Relaxed structures: RuMoN2

Hydrostatic pressure was applied to RuMoN2. The atoms and the lattice relaxed at each pressure.

RuMoN2 (R-3m), unstable to distortion according to a learned potential, relaxed in WC (Quantum ESPRESSO):
{"group": "R-3m", "cell": {"a": 3.173, "c": 13.35}, "sites": [["Mo", "3a", 0, 0, 0], ["N", "6c", 0, 0, 0.2467], ["Ru", "3b", 0, 0, 0.5]]}

RuMoN2 (R-3m), unstable to distortion according to a learned potential, relaxed in LDA (SIESTA):
{"group": "R-3m", "cell": {"a": 3.163, "c": 13.244}, "sites": [["Mo", "3a", 0, 0, 0], ["N", "6c", 0, 0, 0.2467], ["Ru", "3b", 0, 0, 0.5]]}

RuMoN2 (R-3m), at 2 GPa, relaxed in r2SCAN (VASP):
{"group": "R-3m", "cell": {"a": 3.178, "c": 13.477}, "sites": [["Mo", "3a", 0, 0, 0], ["N", "6c", 0, 0, 0.2477], ["Ru", "3b", 0, 0, 0.5]]}

RuMoN2 (R-3m), at 2 GPa, relaxed in PBEsol (VASP):
{"group": "R-3m", "cell": {"a": 3.162, "c": 13.282}, "sites": [["Mo", "3a", 0, 0, 0], ["N", "6c", 0, 0, 0.2464], ["Ru", "3b", 0, 0, 0.5]]}

RuMoN2 (R-3m), at 2 GPa, relaxed in LDA (SIESTA):
{"group": "R-3m", "cell": {"a": 3.158, "c": 13.211}, "sites": [["Mo", "3a", 0, 0, 0], ["N", "6c", 0, 0, 0.2467], ["Ru", "3b", 0, 0, 0.5]]}

RuMoN2 (R-3m), at 4 GPa, relaxed in r2SCAN (VASP):
{"group": "R-3m", "cell": {"a": 3.174, "c": 13.44}, "sites": [["Mo", "3a", 0, 0, 0], ["N", "6c", 0, 0, 0.2477], ["Ru", "3b", 0, 0, 0.5]]}

RuMoN2 (R-3m), at 4 GPa, relaxed in PBEsol (VASP):
{"group": "R-3m", "cell": {"a": 3.157, "c": 13.249}, "sites": [["Mo", "3a", 0, 0, 0], ["N", "6c", 0, 0, 0.2464], ["Ru", "3b", 0, 0, 0.5]]}

RuMoN2 (R-3m), at 4 GPa, relaxed in LDA (SIESTA):
{"group": "R-3m", "cell": {"a": 3.154, "c": 13.179}, "sites": [["Mo", "3a", 0, 0, 0], ["N", "6c", 0, 0, 0.2467], ["Ru", "3b", 0, 0, 0.5]]}

RuMoN2 (R-3m), at 6 GPa, relaxed in r2SCAN (VASP):
{"group": "R-3m", "cell": {"a": 3.169, "c": 13.404}, "sites": [["Mo", "3a", 0, 0, 0], ["N", "6c", 0, 0, 0.2476], ["Ru", "3b", 0, 0, 0.5]]}

RuMoN2 (R-3m), at 6 GPa, relaxed in PBEsol (VASP):
{"group": "R-3m", "cell": {"a": 3.153, "c": 13.217}, "sites": [["Mo", "3a", 0, 0, 0], ["N", "6c", 0, 0, 0.2464], ["Ru", "3b", 0, 0, 0.5]]}

RuMoN2 (R-3m), at 6 GPa, relaxed in LDA (SIESTA):
{"group": "R-3m", "cell": {"a": 3.15, "c": 13.15}, "sites": [["Mo", "3a", 0, 0, 0], ["N", "6c", 0, 0, 0.2467], ["Ru", "3b", 0, 0, 0.5]]}

RuMoN2 (R-3m), at 8 GPa, relaxed in r2SCAN (VASP):
{"group": "R-3m", "cell": {"a": 3.165, "c": 13.369}, "sites": [["Mo", "3a", 0, 0, 0], ["N", "6c", 0, 0, 0.2476], ["Ru", "3b", 0, 0, 0.5]]}

RuMoN2 (R-3m), at 8 GPa, relaxed in PBEsol (VASP):
{"group": "R-3m", "cell": {"a": 3.148, "c": 13.186}, "sites": [["Mo", "3a", 0, 0, 0], ["N", "6c", 0, 0, 0.2464], ["Ru", "3b", 0, 0, 0.5]]}

RuMoN2 (R-3m), at 8 GPa, relaxed in WC (Quantum ESPRESSO):
{"group": "R-3m", "cell": {"a": 3.154, "c": 13.218}, "sites": [["Mo", "3a", 0, 0, 0], ["N", "6c", 0, 0, 0.2466], ["Ru", "3b", 0, 0, 0.5]]}

RuMoN2 (R-3m), at 8 GPa, relaxed in LDA (SIESTA):
{"group": "R-3m", "cell": {"a": 3.145, "c": 13.12}, "sites": [["Mo", "3a", 0, 0, 0], ["N", "6c", 0, 0, 0.2466], ["Ru", "3b", 0, 0, 0.5]]}
